Crystal record: NaLi2N3C3O3 (Cm)

NaLi2N3C3O3 was derived from NaNCO (R3m) by replacing 66.7% of the Na by Li in an ordered pattern.

How was it computed?
Structure relaxed by PBE in the program VASP. Also run on that structure: the hybrid HSE06@PBE (GPAW). Relaxed separately: the machine-learned potential MACE-MPA-0+D3(BJ).

Computing times, on virtual CPUs of a shared server
Method | k-points | One run
PBE (VASP) | 5×5×5 | not given
HSE06@PBE (GPAW) | 3×3×3 | 3.7 min on 2 CPUs
MACE-MPA-0+D3(BJ) | n/a | under 1 s on 1 CPU
One run is the wall time to compute the 12-atom cell from scratch, at fixed geometry with those k-points, plus any analysis of its bands, orbitals and charges, which differs between methods.

The formation energy's elemental references include diamond-cubic C.

Where are the atoms?
{"space_group": "Cm (No. 8)", "abc_angstrom": [6.05, 10.224, 5.141], "angles": [90, 108.04, 90], "sites": [["C", "4b", 0.3476, 0.3183, 0.004], ["C", "2a", 0.3266, 0, 0.002], ["N", "4b", 0.4383, 0.3186, 0.2465], ["N", "2a", 0.3962, 0, 0.2467], ["O", "4b", 0.2544, 0.3179, 0.7561], ["O", "2a", 0.2535, 0, 0.7512], ["Li", "4b", 0.297, 0.167, 0.456], ["Na", "2a", 0.819, 0, 0.4848]]}

What is known of its stability?
At 0 K, PBE finds no imaginary vibration at the zone centre, though MACE-MPA-0+D3(BJ) finds almost no stiffness against one strain. Its PBE energy of mixing from NaNCO and LiNCO in the R3m structure is +5 meV/atom.

What does the calculation predict?
Property | Method and value
Band gap (eV) | PBE gives 4.66, HSE06@PBE gives 6.04
Formation energy (eV/atom) | PBE gives −1.009, MACE-MPA-0+D3(BJ) gives −1.125
Volume per atom (Å³) | PBE gives 12.60, MACE-MPA-0+D3(BJ) gives 12.48
Mean static permittivity | PBE gives 7.9

In PBE the gap is indirect; the valence edge is mainly N p and O p. r2SCAN in the program VASP has no result, as its relaxation didn't settle in 14 steps.